Orthorhombic LuMoN3 from first principles

LuMoN3 was built from YMoN3 (Cmcm) by replacing Y by Lu.

How was it computed?
The geometry is from r2SCAN (our DFT code, 500 eV cutoff) under symmetry constraints. Single-point runs followed with the hybrid HSE06 (VASP).

Computing times, on virtual CPUs of a shared Intel Xeon server
Method | k-points | One run
r2SCAN (our DFT code) | 7×4×7 | 93 s on 1 CPU
TASK (VASP) | 7×4×7 | not given
sX-LDA (VASP) | 4×2×4 | not given
HSE06 (VASP) | 4×2×4 | not given
One run is the wall time to compute the 10-atom cell from scratch, at fixed geometry with those k-points, plus any analysis of its bands, orbitals and charges, which differs between methods.

For the thermal conductivity, force constants were fitted to randomly displaced supercells, with k-meshes of their own, for the phonons' Boltzmann equation with three-phonon, four-phonon and isotope scattering. The crystal is perfect, ordered and at its 0 K volume, and conduction and scattering by electrons are left out. With r2SCAN or PBEsol, half of about 90 measured crystals came within a fifth and nine in ten within a factor of 2, not counting the softest and most anharmonic, for which no value is given. A learned potential lacks long-range dipole forces, and is typically 10 to 25% from DFT.

Where are the atoms?
data_LuMoN3
_symmetry_space_group_name_H-M 'Cmcm'
_symmetry_Int_Tables_number 63
_cell_length_a 3.39
_cell_length_b 12.903
_cell_length_c 5.926
_cell_angle_alpha 90
_cell_angle_beta 90
_cell_angle_gamma 90
loop_
_atom_site_label
_atom_site_fract_x
_atom_site_fract_y
_atom_site_fract_z
N1 0 0.0004 0.25
N2 0 0.6605 0.0148
Lu1 0 0.1856 0.75
Mo1 0 0.5709 0.25

What does the calculation predict?
Property | Method and value
Band gap (eV) | r2SCAN gives 0.88, HSE06 gives 1.51
Formation energy (eV/atom) | r2SCAN gives −1.087
Volume per atom (Å³) | r2SCAN gives 12.96
Mean lattice thermal conductivity at 300 K (W/(m K)) | r2SCAN gives 12.8

In r2SCAN the gap is indirect; the valence edge is mainly N p; the conduction edge is mainly Mo d. The machine-learned potential PET-OMAD-S disagrees on the mean lattice thermal conductivity at 300 K, giving 4.5 W/(m K).

What is known of its stability?
At 0 K, r2SCAN finds no imaginary vibration at the zone centre.